Relaxed structures: V2Rh3Pt

In V2Rh3Pt, a fraction x of the Rh atoms was replaced by Co. Every composition used one cell of 12 atoms with 6 of these sites, and the atoms and the lattice relaxed.

V2Rh3Pt (started in Cmmm), relaxed in optPBE-vdW (VASP):
{"group": "P2/m", "cell": {"a": 3.868, "b": 3.767, "c": 6.118, "beta": 108.42}, "sites": [["Pt", "1a", 0, 0, 0], ["Rh", "1e", 0.5, 0.5, 0], ["Rh", "2n", 0.1697, 0.5, 0.3394], ["V", "2m", 0.3353, 0, 0.6709]]}

V4CoRh5Pt2 (C2/m), relaxed in PBEsol (VASP) (doubtful: it relaxed to a cell whose proportions differ from the given one's by over 8%):
{"group": "C2/m", "cell": {"a": 7.505, "b": 7.388, "c": 6.011, "beta": 108.17}, "sites": [["Co", "2a", 0, 0, 0], ["Pt", "4e", 0.25, 0.25, 0], ["Rh", "2b", 0, 0.5, 0], ["Rh", "4i", 0.1626, 0, 0.6664], ["Rh", "4i", 0.1693, 0.5, 0.6621], ["V", "8j", 0.0816, 0.245, 0.326]]}

V4CoRh5Pt2 (C2/m), relaxed in optPBE-vdW (VASP):
{"group": "C2/m", "cell": {"a": 7.623, "b": 7.495, "c": 6.102, "beta": 108.17}, "sites": [["Co", "2a", 0, 0, 0], ["Pt", "4e", 0.25, 0.25, 0], ["Rh", "2b", 0, 0.5, 0], ["Rh", "4i", 0.162, 0, 0.6658], ["Rh", "4i", 0.1694, 0.5, 0.661], ["V", "8j", 0.0817, 0.2451, 0.3264]]}

V2Co2RhPt (Pm), relaxed in r2SCAN (VASP):
{"group": "Pm", "cell": {"a": 3.673, "b": 3.617, "c": 5.925, "beta": 108.05}, "sites": [["Co", "1b", 0.4968, 0.5, 0.9937], ["Co", "1b", 0.8339, 0.5, 0.6673], ["Pt", "1a", 0.995, 0, 0.9902], ["Rh", "1b", 0.1701, 0.5, 0.3398], ["V", "1a", 0.3388, 0, 0.6779], ["V", "1a", 0.6655, 0, 0.3311]]}

V2Co2RhPt (started in Pm), relaxed in PBEsol (VASP) (doubtful: it relaxed to a cell whose proportions differ from the given one's by over 8%):
{"group": "Amm2", "cell": {"a": 3.595, "b": 3.658, "c": 11.191}, "sites": [["Co", "2b", 0.5, 0, 0.4975], ["Co", "2b", 0.5, 0, 0.8334], ["Pt", "2a", 0, 0, 0.9952], ["Rh", "2b", 0.5, 0, 0.1696], ["V", "2a", 0, 0, 0.3391], ["V", "2a", 0, 0, 0.6657]]}

V2Co2RhPt (started in Pm), relaxed in optPBE-vdW (VASP):
{"group": "Amm2", "cell": {"a": 3.649, "b": 3.716, "c": 11.357}, "sites": [["Co", "2b", 0.5, 0, 0.4972], ["Co", "2b", 0.5, 0, 0.8329], ["Pt", "2a", 0, 0, 0.9951], ["Rh", "2b", 0.5, 0, 0.1701], ["V", "2a", 0, 0, 0.3389], ["V", "2a", 0, 0, 0.666]]}

V4Co5RhPt2 (Cm), relaxed in PBEsol (VASP) (doubtful: it relaxed to a cell whose proportions differ from the given one's by over 8%):
{"group": "Cm", "cell": {"a": 7.307, "b": 7.097, "c": 5.825, "beta": 108.24}, "sites": [["Co", "2a", 0.0027, 0.5, 0.0063], ["Co", "2a", 0.1651, 0, 0.6628], ["Co", "2a", 0.3297, 0, 0.339], ["Co", "2a", 0.3379, 0.5, 0.3338], ["Co", "2a", 0.4989, 0.5, 0.9975], ["Pt", "4b", 0.2514, 0.2455, 0.0048], ["Rh", "2a", 0.1651, 0.5, 0.6579], ["V", "4b", 0.0813, 0.239, 0.3262], ["V", "4b", 0.4176, 0.2484, 0.6703]]}

V4Co5RhPt2 (Cm), relaxed in optPBE-vdW (VASP):
{"group": "Cm", "cell": {"a": 7.428, "b": 7.204, "c": 5.91, "beta": 108.28}, "sites": [["Co", "2a", 0.0028, 0.5, 0.0067], ["Co", "2a", 0.1648, 0, 0.6619], ["Co", "2a", 0.329, 0, 0.34], ["Co", "2a", 0.3391, 0.5, 0.3351], ["Co", "2a", 0.4988, 0.5, 0.997], ["Pt", "4b", 0.2515, 0.2457, 0.0049], ["Rh", "2a", 0.1646, 0.5, 0.6559], ["V", "4b", 0.0815, 0.2382, 0.3267], ["V", "4b", 0.4175, 0.248, 0.6701]]}

V2Co3Pt (Cmmm), relaxed in r2SCAN (VASP):
{"group": "Cmmm", "cell": {"a": 3.653, "b": 11.02, "c": 3.517}, "sites": [["Co", "2c", 0, 0.5, 0.5], ["Co", "4j", 0, 0.1698, 0.5], ["Pt", "2a", 0, 0, 0], ["V", "4i", 0, 0.3352, 0]]}

V2Co3Pt (Cmmm), relaxed in PBEsol (VASP) (doubtful: it relaxed to a cell whose proportions differ from the given one's by over 8%):
{"group": "Cmmm", "cell": {"a": 3.639, "b": 10.952, "c": 3.498}, "sites": [["Co", "2c", 0, 0.5, 0.5], ["Co", "4j", 0, 0.1697, 0.5], ["Pt", "2a", 0, 0, 0], ["V", "4i", 0, 0.3351, 0]]}

V2Co3Pt (Cmmm), relaxed in optPBE-vdW (VASP):
{"group": "Cmmm", "cell": {"a": 3.699, "b": 11.111, "c": 3.55}, "sites": [["Co", "2c", 0, 0.5, 0.5], ["Co", "4j", 0, 0.1704, 0.5], ["Pt", "2a", 0, 0, 0], ["V", "4i", 0, 0.335, 0]]}
